Relaxed structures: In5Ga2AlSb8

In In5Ga2AlSb8, one Ga atom in 4 was replaced by Mg or Si. All runs used one cell of 32 atoms, in which the atoms and the lattice relaxed.

Mg substituting for Ga in In5Ga2AlSb8 (Amm2), 1 in 4, relaxed in r2SCAN:
32
Lattice="-9.0377 0 0 -4.5188 -9.0938 6.4426 4.5188 9.0866 6.4323" pbc="T T T"
In -4.519 2.269 1.625
In -9.038 -2.236 1.657
In -4.519 -2.227 1.694
In 0 2.249 1.653
Sb -6.761 2.171 3.328
Sb -2.277 2.171 3.328
Sb -6.787 -2.147 3.371
Sb -2.251 -2.147 3.371
In -11.298 -4.598 4.797
In -6.777 -4.598 4.797
In -2.221 4.56 4.841
In 2.221 4.56 4.841
Al -6.783 0.039 4.941
Al -2.255 0.039 4.941
Sb -9.038 -4.552 6.448
Sb 0 0.085 6.402
Sb -4.519 -4.48 6.519
Sb -4.519 -0.019 6.476
Sb -4.519 4.483 6.515
Sb 0 4.495 6.581
Ga -4.519 -2.252 8.05
Mg -9.038 -2.225 7.97
Ga -4.519 2.23 7.981
Ga 0 2.23 7.962
Sb -6.725 -2.331 9.531
Sb -2.313 -2.331 9.531
Sb -6.79 2.262 9.464
Sb -2.248 2.262 9.464
In -6.746 -0.034 11.138
In -2.291 -0.034 11.138
Sb 0 -0.004 12.796
Sb -4.519 -0.007 12.851

Mg substituting for Ga in In5Ga2AlSb8 (Amm2), 1 in 4, relaxed in PBE:
32
Lattice="-9.1365 0 0 -4.5683 -9.199 6.5178 4.5683 9.192 6.5078" pbc="T T T"
In -4.568 2.292 1.646
In -9.137 -2.258 1.677
In -4.568 -2.251 1.717
In 0 2.274 1.674
Sb -6.862 -2.17 3.416
Sb -2.274 -2.17 3.416
Sb -6.835 2.194 3.371
Sb -2.301 2.194 3.371
In -11.418 -4.652 4.856
In -6.855 -4.652 4.856
In -2.247 4.614 4.895
In 2.247 4.614 4.895
Al -6.858 0.039 4.996
Al -2.279 0.039 4.996
Sb -9.137 -4.599 6.536
Sb -4.568 -0.02 6.54
Sb 0 0.08 6.47
Sb -4.568 -4.535 6.596
Sb -4.568 4.539 6.592
Sb 0 4.551 6.656
Ga -4.568 -2.277 8.141
Mg -9.137 -2.244 8.059
Ga -4.568 2.254 8.071
Ga 0 2.254 8.052
Sb -6.805 -2.356 9.638
Sb -2.331 -2.356 9.638
Sb -6.864 2.287 9.577
Sb -2.273 2.287 9.577
In -6.821 -0.036 11.268
In -2.316 -0.036 11.268
Sb 0 -0.002 12.948
Sb -4.568 -0.007 13.002

Si substituting for Ga in In5Ga2AlSb8 (Amm2), 1 in 4, relaxed in r2SCAN:
32
Lattice="-9.1077 0 0 -4.5538 -9.0497 6.3907 4.5538 9.0477 6.3879" pbc="T T T"
In -4.554 -2.22 1.637
In -9.108 -2.221 1.654
In -4.554 2.201 1.684
In 0 2.218 1.654
Sb -6.828 -2.134 3.31
Sb -2.28 -2.134 3.31
Sb -6.845 2.112 3.334
Sb -2.263 2.112 3.334
In -6.828 -4.513 4.807
In -2.28 -4.513 4.807
In -6.816 4.526 4.779
In -2.292 4.526 4.779
Al -6.824 -0.027 4.939
Al -2.284 -0.027 4.939
Sb -4.554 0.005 6.425
Sb 0 4.479 6.435
Sb -4.554 -4.48 6.47
Sb -9.108 -4.442 6.515
Sb -9.108 -0.034 6.462
Sb -4.554 4.478 6.461
Ga -4.554 -2.235 7.918
Ga -4.554 2.244 7.93
Si -9.108 -2.242 7.97
Ga 0 2.259 7.95
Sb -6.838 -2.302 9.366
Sb -2.27 -2.302 9.366
Sb -6.82 2.314 9.408
Sb -2.287 2.314 9.408
In -6.844 0.005 11.024
In -2.263 0.005 11.024
Sb -9.108 -0.004 12.691
Sb -4.554 0.001 12.668

Si substituting for Ga in In5Ga2AlSb8 (Amm2), 1 in 4, relaxed in PBE:
32
Lattice="-9.2079 0 0 -4.604 -9.1502 6.4692 4.604 9.1485 6.4668" pbc="T T T"
In -9.208 -2.244 1.68
In -4.604 -2.243 1.655
In -4.604 2.221 1.71
In 0 2.239 1.682
Sb -6.9 -2.155 3.352
Sb -2.307 -2.155 3.352
Sb -6.92 2.131 3.38
Sb -2.288 2.131 3.38
In -6.885 4.575 4.839
In -2.323 4.575 4.839
In -6.902 -4.56 4.869
In -2.306 -4.56 4.869
Al -6.898 -0.031 4.996
Al -2.31 -0.031 4.996
Sb -9.208 -0.041 6.532
Sb -4.604 0.008 6.492
Sb -4.604 4.531 6.546
Sb 0 4.532 6.507
Sb -9.208 -4.49 6.597
Sb -4.604 -4.537 6.551
Ga -4.604 -2.258 8.004
Ga -4.604 2.268 8.03
Ga 0 2.284 8.048
Si -9.208 -2.266 8.055
Sb -6.927 -2.325 9.481
Sb -2.281 -2.325 9.481
Sb -6.895 2.342 9.527
Sb -2.313 2.342 9.527
In -6.925 0.009 11.162
In -2.283 0.009 11.162
Sb -4.604 0.002 12.821
Sb 0 -0.003 12.854
